Relaxed structures: Sr2HfRuO6

Films of Sr2HfRuO6 with (100) faces were cut to different thicknesses. Each has the bulk's composition, and bare surfaces. The in-plane lattice was held at the bulk's, and all atoms relaxed.

The (100) surface of Sr2HfRuO6 (I4/m), 5.6 Å film, spin-polarized, relaxed in PBEsol:
20
Lattice="8.0522 0 0 0 5.614 0 0 0 18.2088" pbc="T T F"
O 4.026 4.386 6.572
O 0 0.902 6.82
Ru 4.026 2.975 7.707
Sr 2.025 5.473 7.67
Sr 6.027 5.473 7.67
Hf 0 2.525 7.843
O 1.996 2.895 7.767
O 6.056 2.895 7.767
O 4.026 1.133 8.59
O 0 4.491 8.844
O 4.026 3.93 9.365
O 0 1.674 9.619
Hf 4.026 0.282 10.366
O 2.03 5.526 10.442
O 6.022 5.526 10.442
Sr 2.001 2.948 10.539
Sr 6.051 2.948 10.539
Ru 0 5.446 10.502
O 4.026 1.905 11.389
O 0 4.035 11.637

The (100) surface of Sr2HfRuO6 (I4/m), 8.4 Å film, spin-polarized, relaxed in PBEsol:
30
Lattice="8.0522 0 0 0 5.614 0 0 0 21.0161" pbc="T T F"
O 0 0.948 6.748
O 4.026 4.417 6.673
Hf 0 2.596 7.748
O 2.009 2.912 7.748
O 6.044 2.912 7.748
Sr 2.007 5.549 7.718
Sr 6.045 5.549 7.718
Ru 4.026 2.956 7.752
O 4.026 1.158 8.753
O 0 4.504 8.885
O 4.026 3.872 9.425
O 0 1.679 9.458
Ru 0 0 10.508
O 1.994 0 10.508
Hf 4.026 0 10.508
O 6.059 0 10.508
Sr 1.985 2.807 10.508
Sr 6.067 2.807 10.508
O 4.026 1.742 11.591
O 0 3.935 11.558
O 0 1.11 12.131
O 4.026 4.456 12.263
Sr 2.007 0.065 13.298
Sr 6.045 0.065 13.298
O 2.009 2.702 13.268
Ru 4.026 2.658 13.265
O 6.044 2.702 13.268
Hf 0 3.018 13.268
O 4.026 1.197 14.343
O 0 4.666 14.268

The (100) surface of Sr2HfRuO6 (I4/m), 11.2 Å film, spin-polarized, relaxed in PBEsol:
40
Lattice="8.0522 0 0 0 5.614 0 0 0 23.8235" pbc="T T F"
O 4.026 4.415 6.649
O 0 0.918 6.768
O 2.013 2.896 7.739
O 6.04 2.896 7.739
Ru 4.026 2.96 7.737
Sr 2.004 5.525 7.716
Sr 6.048 5.525 7.716
Hf 0 2.57 7.772
O 4.026 1.161 8.719
O 0 4.43 8.918
O 4.026 3.888 9.394
O 0 1.648 9.484
Hf 4.026 0.065 10.491
Sr 1.992 2.848 10.528
Sr 6.06 2.848 10.528
Ru 0 5.566 10.526
O 1.978 5.611 10.505
O 6.074 5.611 10.505
O 4.026 1.707 11.655
O 0 3.971 11.686
O 4.026 4.45 12.138
O 0 1.1 12.169
Hf 0 2.742 13.332
O 2.048 2.81 13.319
O 6.004 2.81 13.319
Ru 4.026 2.855 13.298
Sr 2.034 5.573 13.296
Sr 6.018 5.573 13.296
O 4.026 1.159 14.34
O 0 4.533 14.43
O 4.026 3.991 14.905
O 0 1.646 15.104
Hf 4.026 0.237 16.052
Sr 2.022 2.896 16.108
Sr 6.03 2.896 16.108
Ru 0 5.461 16.087
O 2.014 5.525 16.084
O 6.039 5.525 16.084
O 4.026 1.889 17.056
O 0 4.006 17.174
